Relaxed structures: Cd6ZnTe7

In Cd6ZnTe7, every Te atom was replaced by S or Se. Each began in the structure of Cd6ZnTe7, and the atoms and the lattice relaxed within its symmetry.

Cd6ZnTe7 (R3m), relaxed in LDA (CP2K):
{"group": "R3m", "cell": {"a": 4.515, "c": 77.667}, "sites": [["Cd", "3a", 0, 0, 0.0003], ["Cd", "3a", 0, 0, 0.2852], ["Cd", "3a", 0, 0, 0.4303], ["Cd", "3a", 0, 0, 0.5702], ["Cd", "3a", 0, 0, 0.7153], ["Cd", "3a", 0, 0, 0.8551], ["Te", "3a", 0, 0, 0.1095], ["Te", "3a", 0, 0, 0.2493], ["Te", "3a", 0, 0, 0.3944], ["Te", "3a", 0, 0, 0.5343], ["Te", "3a", 0, 0, 0.6794], ["Te", "3a", 0, 0, 0.8191], ["Te", "3a", 0, 0, 0.9644], ["Zn", "3a", 0, 0, 0.1431]]}

Cd6ZnS7 (R3m), relaxed in HSE06 (our DFT code):
{"group": "R3m", "cell": {"a": 4.112, "c": 70.811}, "sites": [["Cd", "3a", 0, 0, 0.1452], ["Cd", "3a", 0, 0, 0.2845], ["Cd", "3a", 0, 0, 0.43], ["Cd", "3a", 0, 0, 0.5693], ["Cd", "3a", 0, 0, 0.7148], ["Cd", "3a", 0, 0, 0.9997], ["S", "3a", 0, 0, 0.0356], ["S", "3a", 0, 0, 0.1812], ["S", "3a", 0, 0, 0.3204], ["S", "3a", 0, 0, 0.4659], ["S", "3a", 0, 0, 0.6052], ["S", "3a", 0, 0, 0.7507], ["S", "3a", 0, 0, 0.8903], ["Zn", "3a", 0, 0, 0.8572]]}

Cd6ZnS7 (R3m), relaxed in LDA (CP2K):
{"group": "R3m", "cell": {"a": 4.044, "c": 69.832}, "sites": [["Cd", "3a", 0, 0, 0.1455], ["Cd", "3a", 0, 0, 0.2844], ["Cd", "3a", 0, 0, 0.4302], ["Cd", "3a", 0, 0, 0.5692], ["Cd", "3a", 0, 0, 0.715], ["Cd", "3a", 0, 0, 0.9997], ["S", "3a", 0, 0, 0.0355], ["S", "3a", 0, 0, 0.1815], ["S", "3a", 0, 0, 0.3203], ["S", "3a", 0, 0, 0.466], ["S", "3a", 0, 0, 0.605], ["S", "3a", 0, 0, 0.7508], ["S", "3a", 0, 0, 0.8899], ["Zn", "3a", 0, 0, 0.8569]]}

Cd6ZnSe7 (R3m), relaxed in HSE06 (our DFT code):
{"group": "R3m", "cell": {"a": 4.296, "c": 73.939}, "sites": [["Cd", "3a", 0, 0, 0.145], ["Cd", "3a", 0, 0, 0.2846], ["Cd", "3a", 0, 0, 0.4299], ["Cd", "3a", 0, 0, 0.5695], ["Cd", "3a", 0, 0, 0.7148], ["Cd", "3a", 0, 0, 0.9997], ["Se", "3a", 0, 0, 0.0356], ["Se", "3a", 0, 0, 0.181], ["Se", "3a", 0, 0, 0.3205], ["Se", "3a", 0, 0, 0.4658], ["Se", "3a", 0, 0, 0.6054], ["Se", "3a", 0, 0, 0.7507], ["Se", "3a", 0, 0, 0.8904], ["Zn", "3a", 0, 0, 0.8571]]}

Cd6ZnSe7 (R3m), relaxed in LDA (CP2K):
{"group": "R3m", "cell": {"a": 4.219, "c": 72.707}, "sites": [["Cd", "3a", 0, 0, 0.1452], ["Cd", "3a", 0, 0, 0.2846], ["Cd", "3a", 0, 0, 0.43], ["Cd", "3a", 0, 0, 0.5694], ["Cd", "3a", 0, 0, 0.7149], ["Cd", "3a", 0, 0, 0.9997], ["Se", "3a", 0, 0, 0.0356], ["Se", "3a", 0, 0, 0.1812], ["Se", "3a", 0, 0, 0.3204], ["Se", "3a", 0, 0, 0.4659], ["Se", "3a", 0, 0, 0.6053], ["Se", "3a", 0, 0, 0.7507], ["Se", "3a", 0, 0, 0.8902], ["Zn", "3a", 0, 0, 0.8569]]}
